Relaxed structures: Se

The amount of Sb in Se was varied, by putting it in place of one Se atom in cells of 27, 18 and 9 atoms. In each cell the atoms and the lattice relaxed.

Sb substituting for Se in Se (P3121), 3.7% Sb, relaxed in PBE+D3(BJ) (VASP):
27
Lattice="0 7.0572 5.1992 -6.0798 3.4755 -5.1141 -6.0798 -3.4755 5.1141" pbc="T T T"
Sb -4.858 3.487 -3.4
Se -6.611 4.44 -1.637
Se -6.557 2.646 0.03
Se -2.523 2.61 0.032
Se -4.574 6.143 0.056
Se -10.647 2.437 0.17
Se -6.944 0.012 1.714
Se -3.118 0.012 1.714
Se -5.068 3.525 1.744
Se -7.17 7.038 1.726
Se -3.059 7.079 1.738
Se -9.138 3.477 1.776
Se -1.09 3.518 1.788
Se -4.567 8.12 3.343
Se -8.499 0.911 3.44
Se -4.595 0.882 3.394
Se -6.577 4.419 3.45
Se -10.654 4.413 3.458
Se -2.659 4.404 3.458
Se -8.603 7.946 3.482
Se -6.577 2.662 5.178
Se -2.659 2.676 5.17
Se -0.531 6.116 5.15
Se -8.499 6.17 5.187
Se -4.595 6.199 5.234
Se -5.068 3.555 6.884
Se -6.557 4.435 8.597

Sb substituting for Se in Se (P3121), 5.56% Sb, relaxed in PBE+D3(BJ) (VASP):
18
Lattice="0 6.9536 0.0722 -6.1036 3.4768 0.0361 0 0.0878 10.3121" pbc="T T T"
Se -4.575 5.928 0.18
Sb -4.877 3.491 1.755
Se -1.008 3.491 1.755
Se -3.056 6.968 1.791
Se -4.575 8.008 3.402
Se -0.527 0.953 3.487
Se -2.496 4.435 3.509
Se -2.593 2.665 5.216
Se -0.477 6.122 5.241
Se -4.64 6.094 5.283
Se -5.058 3.535 6.911
Se -1.054 3.535 6.911
Se -3.162 7.012 6.947
Se -0.477 0.949 8.581
Se -2.593 4.406 8.606
Se -4.64 7.93 8.611
Se -2.496 2.636 10.313
Se -0.527 6.117 10.335

Sb substituting for Se in Se (P3121), 11.1% Sb, relaxed in PBE+D3(BJ) (VASP):
9
Lattice="2.0084 -3.5518 -5.2514 -4.0546 -0.0972 -5.1889 2.0306 3.393 -5.1205" pbc="T T T"
Sb 1.189 -0.208 -13.82
Se -0.575 0.761 -12.082
Se -0.47 -1.141 -10.323
Se 1.009 -0.148 -8.637
Se -0.582 0.939 -7.12
Se 1.503 -2.695 -6.909
Se -0.507 -1.03 -5.13
Se 1.429 2.467 -5.108
Se 0.981 -0.127 -3.486
